Relaxed structures: Cd2Ag3

A uniaxial stress strained Cd2Ag3 along [001]. Positive strain is tensile. Indices refer to the conventional cell of the ordered crystal (Immm). On the cubic axes of the simpler crystal in which Ag and Cd aren't told apart, [001] is of the type <110>. The atoms and the rest of the lattice relaxed, so that the only stress is the imposed one.

Cd2Ag3 (Immm), relaxed in r2SCAN (our DFT code):
{"group": "Immm", "cell": {"a": 2.984, "b": 4.118, "c": 14.982}, "sites": [["Ag", "2a", 0, 0, 0], ["Ag", "4i", 0, 0, 0.2001], ["Cd", "4i", 0, 0, 0.3968]]}

Cd2Ag3 (Immm), relaxed in AM05 (VASP):
{"group": "Immm", "cell": {"a": 2.956, "b": 4.073, "c": 14.83}, "sites": [["Ag", "2a", 0, 0, 0], ["Ag", "4i", 0, 0, 0.2003], ["Cd", "4i", 0, 0, 0.3969]]}

Cd2Ag3 (Immm), relaxed in optB88-vdW (SIESTA):
{"group": "Immm", "cell": {"a": 3.028, "b": 4.118, "c": 15.13}, "sites": [["Ag", "2a", 0, 0, 0], ["Ag", "4i", 0, 0, 0.2005], ["Cd", "4i", 0, 0, 0.3972]]}

Cd2Ag3 (Immm), -1.5% uniaxial strain along [001], relaxed in r2SCAN (our DFT code):
{"group": "Immm", "cell": {"a": 2.973, "b": 4.18, "c": 14.755}, "sites": [["Ag", "2a", 0, 0, 0], ["Ag", "4i", 0, 0, 0.1999], ["Cd", "4i", 0, 0, 0.3969]]}

Cd2Ag3 (Immm), -1.5% uniaxial strain along [001], relaxed in PBEsol (our DFT code):
{"group": "Immm", "cell": {"a": 2.942, "b": 4.127, "c": 14.597}, "sites": [["Ag", "2a", 0, 0, 0], ["Ag", "4i", 0, 0, 0.1998], ["Cd", "4i", 0, 0, 0.3969]]}

Cd2Ag3 (Immm), -1.5% uniaxial strain along [001], relaxed in AM05 (VASP):
{"group": "Immm", "cell": {"a": 2.943, "b": 4.137, "c": 14.606}, "sites": [["Ag", "2a", 0, 0, 0], ["Ag", "4i", 0, 0, 0.2], ["Cd", "4i", 0, 0, 0.3969]]}

Cd2Ag3 (Immm), -3% uniaxial strain along [001], relaxed in r2SCAN (our DFT code):
{"group": "Immm", "cell": {"a": 2.963, "b": 4.241, "c": 14.531}, "sites": [["Ag", "2a", 0, 0, 0], ["Ag", "4i", 0, 0, 0.1996], ["Cd", "4i", 0, 0, 0.3969]]}

Cd2Ag3 (Immm), -3% uniaxial strain along [001], relaxed in PBEsol (our DFT code):
{"group": "Immm", "cell": {"a": 2.932, "b": 4.187, "c": 14.375}, "sites": [["Ag", "2a", 0, 0, 0], ["Ag", "4i", 0, 0, 0.1997], ["Cd", "4i", 0, 0, 0.397]]}

Cd2Ag3 (Immm), -3% uniaxial strain along [001], relaxed in AM05 (VASP):
{"group": "Immm", "cell": {"a": 2.933, "b": 4.197, "c": 14.384}, "sites": [["Ag", "2a", 0, 0, 0], ["Ag", "4i", 0, 0, 0.1998], ["Cd", "4i", 0, 0, 0.397]]}

Cd2Ag3 (Immm), -4.5% uniaxial strain along [001], relaxed in r2SCAN (our DFT code):
{"group": "Immm", "cell": {"a": 2.955, "b": 4.3, "c": 14.306}, "sites": [["Ag", "2a", 0, 0, 0], ["Ag", "4i", 0, 0, 0.1995], ["Cd", "4i", 0, 0, 0.3971]]}

Cd2Ag3 (Immm), -4.5% uniaxial strain along [001], relaxed in PBEsol (our DFT code):
{"group": "Immm", "cell": {"a": 2.926, "b": 4.241, "c": 14.152}, "sites": [["Ag", "2a", 0, 0, 0], ["Ag", "4i", 0, 0, 0.1996], ["Cd", "4i", 0, 0, 0.3972]]}

Cd2Ag3 (Immm), -4.5% uniaxial strain along [001], relaxed in AM05 (VASP):
{"group": "Immm", "cell": {"a": 2.926, "b": 4.252, "c": 14.162}, "sites": [["Ag", "2a", 0, 0, 0], ["Ag", "4i", 0, 0, 0.1996], ["Cd", "4i", 0, 0, 0.3972]]}

Cd2Ag3 (Immm), -4.5% uniaxial strain along [001], relaxed in HSE06 (our DFT code):
{"group": "Immm", "cell": {"a": 2.998, "b": 4.301, "c": 14.433}, "sites": [["Ag", "2a", 0, 0, 0], ["Ag", "4i", 0, 0, 0.1995], ["Cd", "4i", 0, 0, 0.3972]]}

Cd2Ag3 (Immm), -4.5% uniaxial strain along [001], relaxed in optB88-vdW (SIESTA):
{"group": "Immm", "cell": {"a": 2.979, "b": 4.33, "c": 14.451}, "sites": [["Ag", "2a", 0, 0, 0], ["Ag", "4i", 0, 0, 0.1997], ["Cd", "4i", 0, 0, 0.3973]]}

Cd2Ag3 (Immm), -4.5% uniaxial strain along [001], other dimensions held, relaxed in r2SCAN (our DFT code):
{"group": "Immm", "cell": {"a": 2.984, "b": 4.119, "c": 14.306}, "sites": [["Ag", "2a", 0, 0, 0], ["Ag", "4i", 0, 0, 0.1998], ["Cd", "4i", 0, 0, 0.3974]]}

Cd2Ag3 (Immm), -4.5% uniaxial strain along [001], other dimensions held, relaxed in PBEsol (our DFT code):
{"group": "Immm", "cell": {"a": 2.954, "b": 4.063, "c": 14.152}, "sites": [["Ag", "2a", 0, 0, 0], ["Ag", "4i", 0, 0, 0.1998], ["Cd", "4i", 0, 0, 0.3974]]}

Cd2Ag3 (Immm), -4.5% uniaxial strain along [001], other dimensions held, relaxed in AM05 (VASP):
{"group": "Immm", "cell": {"a": 2.955, "b": 4.074, "c": 14.162}, "sites": [["Ag", "2a", 0, 0, 0], ["Ag", "4i", 0, 0, 0.1999], ["Cd", "4i", 0, 0, 0.3974]]}
